Computed properties of Ga7AlSb8 (P-4m2)

This crystal was built from Ga7AlN8 (P-4m2; itself made from GaN by substitution) by replacing N by As, then replacing As by Sb.

PBEsol: plane-wave DFT (our DFT code), gave the structure
HSE06@PBE: hybrid DFT (GPAW), at the PBEsol geometry
PET-OMat-S: machine-learned potential, relaxed for itself
rSCAN: meta-GGA DFT (VASP), at the PBEsol geometry

Computing times, on virtual CPUs of a shared Intel Xeon (Granite Rapids) server
Method | k-points | One run
PBEsol (our DFT code) | 7×7×1 | 4.9 min on 1 CPU
rSCAN (VASP) | 7×7×1 | not given
HSE06@PBE (GPAW) | 4×4×1 | not given
PET-OMat-S | n/a | under 1 s on 1 CPU
One run is the wall time to compute the 16-atom cell from scratch, at fixed geometry with those k-points, plus any analysis of its bands, orbitals and charges, which differs between methods.

Band gap (eV): PBEsol gives 0.15, HSE06@PBE gives 0.84, rSCAN gives 0.59
Formation energy (eV/atom): PBEsol gives −0.120, PET-OMat-S gives −0.141
Volume per atom (Å³): PBEsol gives 28.61, PET-OMat-S gives 30.04
Bulk modulus (GPa): PET-OMat-S gives 46
Harmonic-mean electron mass (m_e): rSCAN gives 0.035
Harmonic-mean hole mass (m_e): rSCAN gives 0.08
Highest TO phonon at Γ (cm⁻¹): PBEsol gives 330, PET-OMat-S gives 324

The PBEsol gap is so narrow that the bands may be crossed or inverted.

At 0 K, PBEsol finds no imaginary vibration at the zone centre.

The crystal is tetragonal (P-4m2). Its primitive cell in extended XYZ format, in Å:
16
Lattice="4.329 0 0 0 4.329 0 0 0 24.4233" pbc="T T T"
Sb 0 2.165 19.853
Sb 2.165 0 22.9
Sb 0 2.165 1.524
Sb 2.165 0 4.57
Sb 0 2.165 7.616
Sb 2.165 0 10.667
Sb 0 2.165 13.757
Sb 2.165 0 16.807
Al 0 0 12.212
Ga 0 0 18.33
Ga 2.165 2.165 21.376
Ga 0 0 0
Ga 2.165 2.165 3.047
Ga 0 0 6.094
Ga 2.165 2.165 9.139
Ga 2.165 2.165 15.284

Al has 4 Sb at 2.66 Å; Ga has 4 Sb at 2.65 Å.